Ca2FeMoBi4 (P-4m2)

The starting structure is that of CaMnBi2 (P4/nmm), with Mn replaced by equal parts of Mo and Fe in one ordered arrangement.

Method
We optimised the atoms and lattice with plane-wave PBE in VASP, keeping the symmetry. We then ran MS2 (VASP) on the result. For comparison we relaxed it with the machine-learned potential MACE-MPA-0.

Computing times, on virtual CPUs of a shared server
Method | k-points | One run
PBE (VASP) | 9×9×4 | 3.2 min on 8 CPUs
MS2 (VASP) | 9×9×4 | 46 min on 6 CPUs
MACE-MPA-0 | n/a | under 1 s on 1 CPU
One run is the wall time to compute the 8-atom cell from scratch, at fixed geometry with those k-points, plus any analysis of its bands, orbitals and charges, which differs between methods.

A machine-learned potential finds that this structure, once disturbed, distorts and gains at least 36 meV per atom. The density of states is a broadened average over interpolated bands, and can be 20% or more from the value at the Fermi level itself. The spins were started parallel, and another order may lie lower.

Structure
The crystal is tetragonal (P-4m2). Its primitive cell in POSCAR format:
Ca2FeMoBi4
1.0
4.4237 0 0
0 4.4237 0
0 0 10.8672
Ca Fe Mo Bi
2 1 1 4
Direct
0 0.5 0.7439
0.5 0 0.2561
0.5 0.5 0
0 0 0
0 0 0.5
0.5 0.5 0.5
0 0.5 0.1598
0.5 0 0.8402

Properties
Property | PBE | MACE-MPA-0 | MS2
Formation energy (eV/atom) | −0.102 | −0.074 | n/a
Spin moment per atom (μB) | 0.32 | n/a | 0.39
Volume per atom (Å³) | 26.58 | 26.66 | n/a
Density of states at E_F (states/eV per atom) | 0.63 | n/a | 0.51

It has no band gap in PBE, and the states at the Fermi level are mainly Mo d and Fe d.

Stability
At 0 K, MACE-MPA-0 finds it unstable, with imaginary vibration at the zone centre (down to 92i cm⁻¹).